Computed properties of Mn2CoPd9 (P4/mmm)

The starting structure is a calculated one from the Alexandria database (agm005885403).

Method
The geometry is from PBEsol (VASP, 500 eV cutoff) under symmetry constraints. Single-point runs followed with r2SCAN (Quantum ESPRESSO). Values from the machine-learned potential PET-OMat-S and BEEF-vdW (VASP) follow a separate relaxation.

Computing times, on virtual CPUs of a shared Intel Xeon server
Method | k-points | One run
PBEsol (VASP) | 9×9×3 | not given
BEEF-vdW (VASP) | 9×9×3 | not given
r2SCAN (Quantum ESPRESSO) | 9×9×3 | 27 min on 16 CPUs
PET-OMat-S | n/a | under 1 s on 1 CPU
PBEsol+DMFT (w2dynamics) | 10×10×4 | not given
One run is the wall time to compute the 12-atom cell from scratch, at fixed geometry with those k-points, plus any analysis of its bands, orbitals and charges, which differs between methods. DMFT's k-points and times are for primitive cells, which can have fewer atoms, and one run covers its bands and all the iterations of its loop.

The formation energy's elemental references include antiferromagnetic fcc Mn. BEEF-vdW is a GGA with nonlocal correlation for dispersion forces, fitted with surface chemistry in mind. The density of states is a broadened average over interpolated bands, and can be 20% or more from the value at the Fermi level itself. The spins were started parallel, and another order may lie lower.

Structure
The crystal is tetragonal (P4/mmm). Its primitive cell in extended XYZ format, in Å:
12
Lattice="3.8303 0 0 0 3.8303 0 0 0 11.5447" pbc="T T T"
Mn 0 0 3.844
Mn 0 0 7.7
Co 0 0 0
Pd 1.915 1.915 0
Pd 0 1.915 5.772
Pd 1.915 0 5.772
Pd 1.915 1.915 3.824
Pd 1.915 1.915 7.72
Pd 0 1.915 1.875
Pd 0 1.915 9.669
Pd 1.915 0 1.875
Pd 1.915 0 9.669

Properties
Property | PBEsol | PET-OMat-S | r2SCAN | BEEF-vdW
Formation energy (eV/atom) | −0.103 | −0.155 | n/a | −0.153
Spin moment per atom (μB) | 1.02 | n/a | 1.13 | 1.06
Volume per atom (Å³) | 14.11 | 14.86 | n/a | 15.32
Bulk modulus (GPa) | n/a | 145 | n/a | n/a
Density of states within 0.4 eV of E_F (states/eV per atom) | 1.07 | n/a | 0.72 | 1.04

It has no band gap in PBEsol, and the states at the Fermi level are mainly Pd d and Co d. Dynamical mean-field theory (PBEsol+DMFT in w2dynamics; U = 7.3 eV and J = 0.88 eV on Co d; U = 6 eV and J = 0.76 eV on Mn d; U = 5.1 eV and J = 0.7 eV on Pd d) describes the paramagnet at 600 K. Such results depend on U and J. The paramagnet is a metal whose carriers scatter off the localised d electrons of Mn and Co, so no mass enhancement is given. It has unscreened d moments of up to 4.1 μB.

Stability
At 0 K, PET-OMat-S finds no imaginary vibration in a supercell of 48 atoms.